Relaxed structures: Ti4InC2P

Films of Ti4InC2P with (11-20) faces were cut to different thicknesses. Each has the bulk's composition, and bare surfaces. Indices refer to the conventional cell of the ordered crystal (P-6m2). The in-plane lattice was held at the bulk's, and all atoms relaxed.

Ti4InC2P (P-6m2), relaxed in PBEsol:
{"group": "P-6m2", "cell": {"a": 3.123, "c": 12.763}, "sites": [["C", "2h", "1/3", "2/3", 0.2726], ["In", "1e", "2/3", "1/3", 0], ["P", "1b", 0, 0, 0.5], ["Ti", "2g", 0, 0, 0.1879], ["Ti", "2i", "2/3", "1/3", 0.3649]]}

The (11-20) surface of Ti4InC2P (P-6m2), 4.7 Å film, relaxed in r2SCAN:
24
Lattice="12.8022 0 0 0 5.4724 0 0 0 16.123" pbc="T T F"
P 6.401 1.231 6.179
In 0 2.503 6.472
Ti 2.44 0.749 6.645
Ti 10.362 0.749 6.645
Ti 4.629 2.834 6.57
Ti 8.174 2.834 6.57
C 3.559 4.588 6.615
C 9.243 4.588 6.615
Ti 4.798 0.057 8.062
Ti 8.004 0.057 8.062
C 3.552 1.832 8.062
C 9.25 1.832 8.062
Ti 2.414 3.68 8.062
P 6.401 3.669 8.062
Ti 10.388 3.68 8.062
In 0 5.233 8.062
Ti 2.44 0.749 9.478
Ti 10.362 0.749 9.478
C 3.559 4.588 9.508
C 9.243 4.588 9.508
Ti 4.629 2.834 9.553
Ti 8.174 2.834 9.553
In 0 2.503 9.651
P 6.401 1.231 9.944

The (11-20) surface of Ti4InC2P (P-6m2), 4.7 Å film, relaxed in PBEsol:
24
Lattice="12.7626 0 0 0 5.4092 0 0 0 16.123" pbc="T T F"
P 6.381 1.196 6.291
In 0 2.506 6.482
Ti 4.596 2.792 6.58
Ti 8.167 2.792 6.58
C 3.541 4.537 6.612
C 9.222 4.537 6.612
Ti 2.424 0.75 6.652
Ti 10.339 0.75 6.652
Ti 4.78 0.055 8.062
Ti 7.983 0.055 8.062
C 3.521 1.807 8.062
C 9.242 1.807 8.062
Ti 2.405 3.643 8.062
P 6.381 3.581 8.062
Ti 10.357 3.643 8.062
In 0 5.192 8.062
Ti 2.424 0.75 9.471
Ti 10.339 0.75 9.471
Ti 4.596 2.792 9.543
Ti 8.167 2.792 9.543
C 3.541 4.537 9.511
C 9.222 4.537 9.511
In 0 2.506 9.641
P 6.381 1.196 9.832

The (11-20) surface of Ti4InC2P (P-6m2), 6.2 Å film, relaxed in r2SCAN:
32
Lattice="12.8022 0 0 0 5.4724 0 0 0 17.6845" pbc="T T F"
P 6.401 1.173 6.183
Ti 2.426 0.744 6.623
Ti 10.377 0.744 6.623
In 0 2.511 6.607
Ti 4.662 2.849 6.584
Ti 8.14 2.849 6.584
C 3.498 4.557 6.628
C 9.304 4.557 6.628
Ti 4.761 0.068 7.977
Ti 8.041 0.068 7.977
C 3.565 1.859 7.991
C 9.237 1.859 7.991
P 6.401 3.702 7.984
In 0 5.28 7.955
Ti 2.43 3.657 8.118
Ti 10.373 3.657 8.118
Ti 2.43 0.92 9.566
Ti 10.373 0.92 9.566
P 6.401 0.966 9.7
In 0 2.543 9.73
Ti 4.761 2.804 9.707
Ti 8.041 2.804 9.707
C 3.565 4.595 9.694
C 9.237 4.595 9.694
Ti 4.662 0.112 11.101
Ti 8.14 0.112 11.101
C 3.498 1.821 11.056
C 9.304 1.821 11.056
Ti 2.426 3.48 11.061
Ti 10.377 3.48 11.061
In 0 5.247 11.077
P 6.401 3.909 11.502

The (11-20) surface of Ti4InC2P (P-6m2), 6.2 Å film, relaxed in PBEsol:
32
Lattice="12.7626 0 0 0 5.4092 0 0 0 17.6845" pbc="T T F"
P 6.381 1.145 6.308
Ti 2.421 0.755 6.627
Ti 10.341 0.755 6.627
In 0 2.507 6.616
Ti 4.627 2.806 6.598
Ti 8.136 2.806 6.598
C 3.47 4.502 6.636
C 9.292 4.502 6.636
Ti 4.729 0.055 8.001
Ti 8.034 0.055 8.001
C 3.54 1.834 8.011
C 9.223 1.834 8.011
P 6.381 3.635 7.995
In 0 5.243 7.96
Ti 2.412 3.617 8.125
Ti 10.351 3.617 8.125
Ti 2.412 0.913 9.56
Ti 10.351 0.913 9.56
P 6.381 0.93 9.689
In 0 2.539 9.724
Ti 4.729 2.759 9.684
Ti 8.034 2.759 9.684
C 3.54 4.539 9.673
C 9.223 4.539 9.673
C 3.47 1.797 11.049
C 9.292 1.797 11.049
Ti 4.627 0.101 11.086
Ti 8.136 0.101 11.086
Ti 2.421 3.459 11.057
Ti 10.341 3.459 11.057
In 0 5.212 11.068
P 6.381 3.85 11.377

The (11-20) surface of Ti4InC2P (P-6m2), 7.8 Å film, relaxed in r2SCAN:
40
Lattice="12.8022 0 0 0 5.4724 0 0 0 19.246" pbc="T T F"
P 6.401 1.194 6.094
Ti 2.431 0.742 6.632
Ti 10.371 0.742 6.632
In 0 2.544 6.59
Ti 4.667 2.828 6.577
Ti 8.136 2.828 6.577
C 3.518 4.561 6.625
C 9.284 4.561 6.625
Ti 4.758 0.046 8.008
Ti 8.045 0.046 8.008
C 3.54 1.837 8.001
C 9.262 1.837 8.001
P 6.401 3.678 7.992
In 0 5.328 8.017
Ti 2.431 3.667 8.088
Ti 10.371 3.667 8.088
Ti 2.442 0.911 9.623
Ti 10.36 0.911 9.623
P 6.401 0.955 9.623
In 0 2.642 9.623
Ti 4.694 2.754 9.623
Ti 8.108 2.754 9.623
C 3.572 4.596 9.623
C 9.23 4.596 9.623
Ti 4.758 0.046 11.238
Ti 8.045 0.046 11.238
C 3.54 1.837 11.245
C 9.262 1.837 11.245
Ti 2.431 3.667 11.158
Ti 10.371 3.667 11.158
In 0 5.328 11.229
P 6.401 3.678 11.254
Ti 2.431 0.742 12.614
Ti 10.371 0.742 12.614
C 3.518 4.561 12.621
C 9.284 4.561 12.621
In 0 2.544 12.656
Ti 4.667 2.828 12.669
Ti 8.136 2.828 12.669
P 6.401 1.194 13.152

The (11-20) surface of Ti4InC2P (P-6m2), 7.8 Å film, relaxed in PBEsol:
40
Lattice="12.7626 0 0 0 5.4092 0 0 0 19.246" pbc="T T F"
P 6.381 1.157 6.239
Ti 2.423 0.745 6.643
Ti 10.34 0.745 6.643
In 0 2.544 6.603
Ti 4.632 2.785 6.602
Ti 8.131 2.785 6.602
C 3.5 4.508 6.639
C 9.263 4.508 6.639
Ti 4.735 0.042 8.026
Ti 8.028 0.042 8.026
C 3.513 1.814 8.025
C 9.25 1.814 8.025
P 6.381 3.61 8.018
In 0 5.287 8.027
Ti 2.414 3.627 8.1
Ti 10.349 3.627 8.1
Ti 2.424 0.899 9.623
P 6.381 0.939 9.623
Ti 10.339 0.899 9.623
In 0 2.626 9.623
Ti 4.663 2.723 9.623
Ti 8.1 2.723 9.623
C 3.551 4.541 9.623
C 9.212 4.541 9.623
Ti 2.414 3.627 11.146
Ti 10.349 3.627 11.146
Ti 4.735 0.042 11.22
Ti 8.028 0.042 11.22
C 3.513 1.814 11.221
C 9.25 1.814 11.221
P 6.381 3.61 11.228
In 0 5.287 11.219
Ti 2.423 0.745 12.603
Ti 10.34 0.745 12.603
In 0 2.544 12.643
Ti 4.632 2.785 12.644
Ti 8.131 2.785 12.644
C 3.5 4.508 12.607
C 9.263 4.508 12.607
P 6.381 1.157 13.007
